Computed properties of Cu2CdGeSeS3 (Cm)

Cu2CdGeSeS3 was derived from Cu2CdGeSe4 (I-42m) by replacing 75% of the Se by S in an ordered pattern.

We optimised the atoms and lattice with plane-wave r2SCAN in VASP, keeping the symmetry. We then ran the hybrid HSE06 (VASP) on the result. For comparison we relaxed it with PBEsol (GPAW).

Computing times, on virtual CPUs of a shared Intel Xeon server
Method | k-points | One run
r2SCAN (VASP) | 6×6×6 | not given
PBEsol (GPAW) | 6×6×6 | 4.2 min on 2 CPUs
HSE06 (VASP) | 3×3×3 | not given
One run is the wall time to compute the 8-atom cell from scratch, at fixed geometry with those k-points, plus any analysis of its bands, orbitals and charges, which differs between methods. Semilocal runs correct the energies, forces and stresses of HSE06 (VASP) for a coarse k-mesh, and a single run's time leaves them out.

The formation energy's elemental references include the S8 molecule. Optical values are for the mean permittivity over polarisations, from direct transitions, broadened by 0.1 eV or more, and lack excitons, local fields and phonons. They have a k-mesh of their own (10×10×10), which can leave them a few per cent off. For HSE06 they come from the transitions of r2SCAN, all moved by the difference between the direct gaps, which can jump by a few tenths of an eV where that gap changes its k-point or its bands. The onset of absorption is not the band gap. In tests on known crystals, it was typically 23% too low in PBEsol and 8% too low in r2SCAN, but 9% too high with the hybrid HSE06. In tests on transparent crystals, the index at 589 nm was typically 11% too high in PBEsol and 6% too high in r2SCAN, and 3 or 4% off with the hybrid HSE06. The HSE06 k-mesh is coarse, which can put its gap about 0.05 eV off.

The crystal is monoclinic (Cm). Its primitive cell in extended XYZ format, in Å:
8
Lattice="-2.8033 2.8033 5.3319 2.7663 -2.7663 5.2936 2.7993 2.7623 -5.3127" pbc="T T T"
Cu 2.869 0.075 2.585
Cu -0.079 2.696 2.604
Ge -0.049 0.049 5.344
Se 1.256 -1.256 3.85
S 1.518 1.535 1.436
S -1.297 1.297 3.939
S 1.227 1.281 6.749
Cd 0.023 -0.023 0.057

Property | Method and value
Band gap (eV) | r2SCAN gives 0.62, HSE06 gives 1.46, PBEsol gives 0.23
Formation energy (eV/atom) | r2SCAN gives −0.498, PBEsol gives −0.414
Volume per atom (Å³) | r2SCAN gives 20.57, PBEsol gives 20.22
Onset of strong absorption (10 per μm), in eV | r2SCAN gives 1.76, HSE06 gives 2.44, PBEsol gives 1.39
Reflectance at 589 nm (%) | r2SCAN gives 28.1, HSE06 gives 25.5, PBEsol gives 27.2

In r2SCAN the gap is direct; the valence edge is mainly Cu d and S p.

At 0 K, the machine-learned potential MACE-MPA-0 finds no imaginary vibration in a supercell of 64 atoms. Its r2SCAN energy of mixing from Cu2CdGeSe4 and Cu2CdGeS4 in the I-42m structure is +4 meV/atom.